Relaxed structures: W3MoSe4Te4

The amount of Sb in W3MoSe4Te4 was varied, by putting it in place of one Te atom (site 1 of 4) in cells of 24 and 12 atoms. In each cell the atoms and the lattice relaxed.

Sb substituting for Te (site 1 of 4) in W3MoSe4Te4 (Cm), 12.5% Sb, spin-polarized, relaxed in PBE+D3(BJ) (VASP):
24
Lattice="-1.1904 -3.3709 5.7229 1.1905 -3.3712 -5.7231 13.672 1.6852 -0.1063" pbc="T T T"
W 11.283 -1.688 -4.566
Se 2.342 -3.368 -3.487
Se 9.266 -1.686 -3.018
Te 5.843 -3.37 -2.777
Se 12.524 -1.684 -2.345
W 10.706 -3.372 -1.753
W 10.705 0 -1.752
W 3.57 -3.442 -1.288
Te 1.512 -5.057 -0.652
Te 1.588 -1.685 -0.662
Te 8.458 -3.368 -0.207
Te 8.456 -0.004 -0.208
Sb 5.302 -5.056 0.145
Te 5.133 -1.685 0.087
Se 11.889 -3.373 0.51
Se 11.894 0.002 0.509
W 10.099 -1.684 1.16
Mo 2.956 -5.054 1.639
Mo 2.945 -1.689 1.692
Se 1.147 -3.374 2.234
Se 8.077 -1.686 2.703
Te 4.657 -3.373 2.946
Se 11.335 -1.687 3.381
W 2.38 -3.3 4.431

Sb substituting for Te (site 1 of 4) in W3MoSe4Te4 (Cm), 25% Sb, relaxed in PBE+D3(BJ) (VASP):
12
Lattice="0 3.3483 0 -1.1989 0 5.6828 13.8083 -1.6742 -0.0984" pbc="T T T"
Sb 5.37 1.674 0.172
Se 12.005 0 0.504
W 10.198 1.674 1.134
Mo 2.98 1.674 1.577
Se 1.203 0 2.251
Se 8.169 1.674 2.665
Te 4.63 0 2.947
Se 11.441 1.674 3.348
W 9.617 0 3.932
W 2.377 0 4.508
Te 0.314 1.674 5.019
Te 7.354 0 5.45
